Cr2Pt2AgAu3 (Fmmm)

Cr2Pt2AgAu3 was built from CrPdAu2 (P4/mmm) by replacing 25% of the Au by Ag in an ordered pattern, then replacing Pd by Pt.

The geometry is from r2SCAN (500 eV cutoff) under symmetry constraints. Values from the hybrid HSE06, PBEsol and the machine-learned potential MACE-MPA-0 follow a separate relaxation.

Computing times, on virtual CPUs of a shared AMD EPYC server
Method | k-points | One run
r2SCAN | 9×9×9 | 2.6 min on 2 CPUs
PBEsol | 9×9×9 | 2.3 min on 1 CPU
r2SCAN+rVV10 | 9×9×9 | 75 s on 2 CPUs
HSE06 | 7×7×7 | 60 s on 16 CPUs
MACE-MPA-0 | n/a | under 1 s on 1 CPU
PBEsol+DMFT (w2dynamics) | 8×8×8 | not given
One run is the wall time to compute the 8-atom cell from scratch, at fixed geometry with those k-points, plus any analysis of its bands, orbitals and charges, which differs between methods. DMFT's k-points and times are for primitive cells, which can have fewer atoms, and one run covers its bands and all the iterations of its loop.

HSE06 tends to make a metal's bands too wide and its moments too large, so a GGA is often nearer to measurement. The density of states is a broadened average over interpolated bands, and can be 20% or more from the value at the Fermi level itself. Bulk Cr2Pt2AgAu3 was computed with parallel spins. At its relaxed geometry under PBEsol, the lower of two antiparallel starts ends about 35 meV per magnetic atom higher, and no other order was tried.

Orthorhombic, Fmmm (No. 69), with a = 7.929 Å, b = 7.987 Å, c = 8.165 Å
Cr 8c (0, 1/4, 1/4)
Pt 8d (1/4, 0, 1/4)
Ag 4b (0, 0, 1/2)
Au 4a (0, 0, 0), 8e (1/4, 1/4, 0)

At 0 K, MACE-MPA-0 finds no imaginary vibration in a supercell of 64 atoms.

Property | r2SCAN | HSE06 | PBEsol | MACE-MPA-0
Formation energy (eV/atom) | −0.114 | −0.173 | 0.045 | 0.019
Spin moment per atom (μB) | 1.05 | 1.08 | 1.01 | n/a
Volume per atom (Å³) | 16.16 | 16.32 | 15.65 | 16.66
Bulk modulus (GPa) | 161 | 149 | 182 | 152
Density of states at E_F (states/eV per atom) | 0.50 | 0.30 | 0.66 | n/a
Shear modulus (GPa) | 51 | 44 | 56 | 48
Debye temperature from elasticity (K) | 241 | 225 | 253 | 235

It has no band gap in r2SCAN. It has none in HSE06 either. Dynamical mean-field theory (PBEsol+DMFT in w2dynamics; U = 4.5 eV and J = 0.7 eV on Cr d) describes the paramagnet at 600 K. Such results depend on U and J. The paramagnet is a bad metal, in which d electrons of Cr scatter too strongly to form quasiparticles, so it has no mass enhancement. It has unscreened d moments of up to 4.3 μB.